Relaxed structures: BaTiO3

In BaTiO3, a fraction x of the Ba atoms was replaced by Pb. Every composition used one cell of 10 atoms with 2 of these sites, and the atoms and the lattice relaxed.

BaPbTi2O6 (I4mm), relaxed in PBEsol (our DFT code):
{"group": "I4mm", "cell": {"a": 5.544, "c": 8.202}, "sites": [["Ba", "2a", 0, 0, 0.7949], ["O", "4b", 0, 0.5, 0.2718], ["O", "8c", 0.2454, 0.2454, 0.5235], ["Pb", "2a", 0, 0, 0.3226], ["Ti", "4b", 0, 0.5, 0.0525]]}

BaPbTi2O6 (I4mm), relaxed in r2SCAN (our DFT code):
{"group": "I4mm", "cell": {"a": 5.549, "c": 8.46}, "sites": [["Ba", "2a", 0, 0, 0.7976], ["O", "4b", 0, 0.5, 0.266], ["O", "8c", 0.2446, 0.2446, 0.5216], ["Pb", "2a", 0, 0, 0.3319], ["Ti", "4b", 0, 0.5, 0.0561]]}

BaPbTi2O6 (I4mm), relaxed in PBE (CP2K) (doubtful: it relaxed to a cell whose proportions differ from the given one's by over 8%):
{"group": "I4mm", "cell": {"a": 5.552, "c": 9.063}, "sites": [["Ba", "2a", 0, 0, 0.8044], ["O", "4b", 0, 0.5, 0.2567], ["O", "8c", 0.2457, 0.2457, 0.5196], ["Pb", "2a", 0, 0, 0.3408], ["Ti", "4b", 0, 0.5, 0.0615]]}
